Relaxed structures: Hf6CN5

The amount of Sb in Hf6CN5 was varied, by putting it in place of one Hf atom (site 2 of 4) in cells of 24 and 12 atoms. In each cell the atoms and the lattice relaxed.

Hf6CN5 (P2/m), relaxed in PBEsol (VASP):
{"group": "P2/m", "cell": {"a": 5.532, "b": 3.19, "c": 7.802, "beta": 90.02}, "sites": [["C", "1e", 0.5, 0.5, 0], ["Hf", "1c", 0, 0, 0.5], ["Hf", "1h", 0.5, 0.5, 0.5], ["Hf", "2m", 0.3353, 0, 0.1659], ["Hf", "2n", 0.1692, 0.5, 0.8342], ["N", "1a", 0, 0, 0], ["N", "2m", 0.3319, 0, 0.6647], ["N", "2n", 0.1652, 0.5, 0.3364]]}

Sb substituting for Hf (site 2 of 4) in Hf6CN5 (P2/m), 8.33% Sb, relaxed in PBEsol (VASP):
24
Lattice="0 -6.4358 0 5.5719 -3.2179 -0.003 -0.0082 3.2179 7.8646" pbc="T T T"
C 2.789 -1.609 0.006
Sb 1.022 -4.827 1.225
Hf 3.723 -6.456 1.314
Hf 3.723 -3.198 1.314
Hf 0.947 -1.609 1.303
N 4.651 -4.827 2.641
N 1.878 -3.164 2.681
N 4.545 -1.609 2.728
N 1.878 -0.054 2.681
Hf 5.545 -6.436 3.939
Hf 5.545 -3.217 3.939
Hf 2.796 -4.827 3.955
Hf 2.775 -1.609 4.013
N 3.715 -6.423 5.229
N 0.908 -4.827 5.212
N 3.715 -3.231 5.229
N 0.894 -1.609 5.222
Hf 4.604 -4.827 6.537
Hf 1.868 -3.244 6.536
Hf 4.616 -1.609 6.486
Hf 1.868 0.026 6.536
N 5.542 -3.157 7.811
N 5.542 -0.061 7.811
C 2.81 -1.609 7.851

Sb substituting for Hf (site 2 of 4) in Hf6CN5 (P2/m), 16.7% Sb, relaxed in PBEsol (VASP):
12
Lattice="0 -3.2166 0 -5.6457 0 -0.0223 -0.0276 0 -7.9616" pbc="T T T"
C -2.814 -1.608 -7.972
Sb -4.607 -1.608 -6.725
Hf -1.865 0 -6.633
N -1.062 -1.608 -5.209
N -3.691 0 -5.186
Hf -2.835 -1.608 -3.9
Hf -0.074 0 -3.941
N -4.749 -1.608 -2.702
N -1.893 0 -2.672
Hf -0.984 -1.608 -1.404
Hf -3.747 0 -1.393
N -0.072 0 -0.144
